Trigonal BaIrH6 from first principles

This crystal was derived from BaIrF6 (R-3) by replacing F by H.

How was it computed?
Structure relaxed by r2SCAN in our DFT code. Relaxed separately: the hybrid HSE06 (our DFT code).

Computing times, on virtual CPUs of a shared AMD EPYC server
Method | k-points | One run
r2SCAN (our DFT code) | 7×7×7 | 36 s on 1 CPU
v2-sregTM (VASP) | 7×7×7 | not given
r2SCAN+SOC (VASP) | 7×7×7 | not given
SCAN (VASP) | 7×7×7 | not given
HSE06 (our DFT code) | 6×6×6 | 47 s on 2 CPUs
One run is the wall time to compute the 8-atom cell from scratch, at fixed geometry with those k-points, plus any analysis of its bands, orbitals and charges, which differs between methods.

A machine-learned potential finds that this structure, once disturbed, distorts and gains at least 190 meV per atom. r2SCAN tends to overstate a metal's moments. HSE06 tends to make a metal's bands too wide and its moments too large, so a GGA is often nearer to measurement. The density of states is a broadened average over interpolated bands, and can be 20% or more from the value at the Fermi level itself. Bulk BaIrH6 was computed with parallel spins. At its relaxed geometry under PBEsol, the lower of two antiparallel starts ends about 15 meV per magnetic atom higher, and no other order was tried. That test may not hold for r2SCAN, which finds much larger moments.

What does the calculation predict?
Property | Method and value
Formation energy (eV/atom) | r2SCAN gives −0.198, HSE06 gives −0.163
Spin moment per atom (μB) | r2SCAN gives 0.12, HSE06 gives 0.12
Volume per atom (Å³) | r2SCAN gives 12.09, HSE06 gives 12.11
Density of states at E_F (states/eV per atom) | r2SCAN gives 0.53, HSE06 gives 0.34

It has no band gap in r2SCAN, and the states at the Fermi level are mainly Ir d. It has none in HSE06 either. The machine-learned potential SevenNet-0 disagrees on the formation energy, giving −0.400 eV/atom. r2SCAN+SOC in the program VASP disagrees on the density of states at E_F, giving 0.13 states/eV per atom. The hybrid HSE06 in the program VASP has no result, as it failed a test of convergence.

What is known of its stability?
At 0 K, r2SCAN finds it unstable, with imaginary vibration at the zone centre (down to 2567i cm⁻¹).

Where are the atoms?
data_BaIrH6
_symmetry_space_group_name_H-M 'R-3m'
_symmetry_Int_Tables_number 166
_cell_length_a 6.947
_cell_length_b 6.947
_cell_length_c 6.944
_cell_angle_alpha 90
_cell_angle_beta 90
_cell_angle_gamma 120
loop_
_atom_site_label
_atom_site_fract_x
_atom_site_fract_y
_atom_site_fract_z
H1 0.2201 0.1101 0.3544
Ba1 0 0 0
Ir1 0 0 0.5